Relaxed structures: CuAu7

One point defect at a time was put into CuAu7: Au vacancy (next to 12 Au); N interstitial. The perfect cell has 32 atoms. Its lattice was held, and the atoms relaxed.

CuAu7 (Fm-3m), relaxed in r2SCAN (VASP):
{"group": "Fm-3m", "cell": {"a": 8.153}, "sites": [["Au", "4a", 0, 0, 0], ["Au", "24d", 0, 0.25, 0.25], ["Cu", "4b", 0, 0, 0.5]]}

A neutral Au vacancy (next to 12 Au) in CuAu7 (Fm-3m), 32-atom cell, relaxed in r2SCAN (VASP):
{"group": "Pm-3m", "cell": {"a": 8.153}, "sites": [["Au", "3c", 0, 0.5, 0.5], ["Au", "12i", 0, 0.2443, 0.2443], ["Au", "12j", 0.2486, 0.2486, 0.5], ["Cu", "1b", 0.5, 0.5, 0.5], ["Cu", "3d", 0, 0, 0.5]]}

A neutral Au vacancy (next to 12 Au) in CuAu7 (Fm-3m), 32-atom cell, relaxed in PBE (VASP):
{"group": "Pm-3m", "cell": {"a": 8.214}, "sites": [["Au", "3c", 0, 0.5, 0.5], ["Au", "12i", 0, 0.2446, 0.2446], ["Au", "12j", 0.2487, 0.2487, 0.5], ["Cu", "1b", 0.5, 0.5, 0.5], ["Cu", "3d", 0, 0, 0.5]]}

A neutral N interstitial in CuAu7 (Fm-3m), 32-atom cell, relaxed in r2SCAN (VASP):
{"group": "R3m", "cell": {"a": 11.53, "c": 14.121}, "sites": [["Au", "3a", 0, 0, 0.0035], ["Au", "9b", 0.0833, 0.1666, 0.1699], ["Au", "9b", 0.0835, 0.167, 0.6706], ["Au", "9b", 0.1665, 0.0833, 0.8362], ["Au", "9b", 0.1668, 0.3336, 0.3368], ["Au", "9b", 0.19, 0.095, 0.3287], ["Au", "18c", 0.0811, 0.4141, 0.1704], ["Au", "18c", 0.0882, 0.4166, 0.6711], ["Cu", "3a", 0, 0, 0.5222], ["Cu", "9b", 0.0059, 0.5029, 0.5024], ["N", "3a", 0, 0, 0.3909]]}

A neutral N interstitial in CuAu7 (Fm-3m), 32-atom cell, relaxed in PBE (VASP):
{"group": "R3m", "cell": {"a": 11.616, "c": 14.227}, "sites": [["Au", "3a", 0, 0, 0.0035], ["Au", "9b", 0.0833, 0.1666, 0.1698], ["Au", "9b", 0.0836, 0.1672, 0.6708], ["Au", "9b", 0.1665, 0.0832, 0.8362], ["Au", "9b", 0.1668, 0.3337, 0.3367], ["Au", "9b", 0.1893, 0.0946, 0.3292], ["Au", "18c", 0.081, 0.4141, 0.1704], ["Au", "18c", 0.0881, 0.4168, 0.6709], ["Cu", "3a", 0, 0, 0.5222], ["Cu", "9b", 0.0053, 0.5026, 0.5025], ["N", "3a", 0, 0, 0.391]]}
